Crystal record: Cd2Co3Ni3C2 (P-4m2)

This crystal was derived from Mg2Co3Ni3C2 (P-4m2; itself made from MgCNi3 by substitution) by replacing Mg by Cd.

Method
PBEsol: plane-wave DFT (VASP), gave the structure
PET-OMat-S: machine-learned potential, relaxed for itself
r2SCAN: meta-GGA DFT (our DFT code), at the PBEsol geometry
RPBE: plane-wave DFT (our DFT code), relaxed for itself

Computing times, on virtual CPUs of a shared Intel Xeon (Granite Rapids) server
Method | k-points | One run
PBEsol (VASP) | 9×9×5 | not given
RPBE (our DFT code) | 9×9×5 | 29 s on 1 CPU
r2SCAN (our DFT code) | 9×9×5 | 6 min on 1 CPU
PET-OMat-S | n/a | under 1 s on 1 CPU
One run is the wall time to compute the 10-atom cell from scratch, at fixed geometry with those k-points, plus any analysis of its bands, orbitals and charges, which differs between methods.

The density of states is a broadened average over interpolated bands, and can be 20% or more from the value at the Fermi level itself. The properties listed below are for a state with no moment on Co or Ni. The formation energy's elemental references include diamond-cubic C.

Properties
Method | Formation energy (eV/atom) | Volume per atom (Å³) | Bulk modulus (GPa) | Density of states at E_F (states/eV per atom)
PBEsol | 0.015 | 10.92 | n/a | 0.73
PET-OMat-S | 0.054 | 11.36 | 192 | n/a
r2SCAN | n/a | n/a | n/a | 0.64
RPBE | 0.071 | 11.64 | n/a | 0.80

It has no band gap in PBEsol, and the states at the Fermi level are mainly Co d and Ni d.

Stability
At 0 K, PET-OMat-S finds no imaginary vibration in a supercell of 40 atoms.

Structure
The crystal is tetragonal, P-4m2 (No. 115), with a = 3.790 Å, c = 7.599 Å. Its sites are C 2f (1/2, 1/2, 0.251); Cd 1a (0, 0, 0), 1d (0, 0, 1/2); Co 2g (0, 1/2, 0.255), 1c (1/2, 1/2, 1/2); Ni 1b (1/2, 1/2, 0), 2g (1/2, 0, 0.253).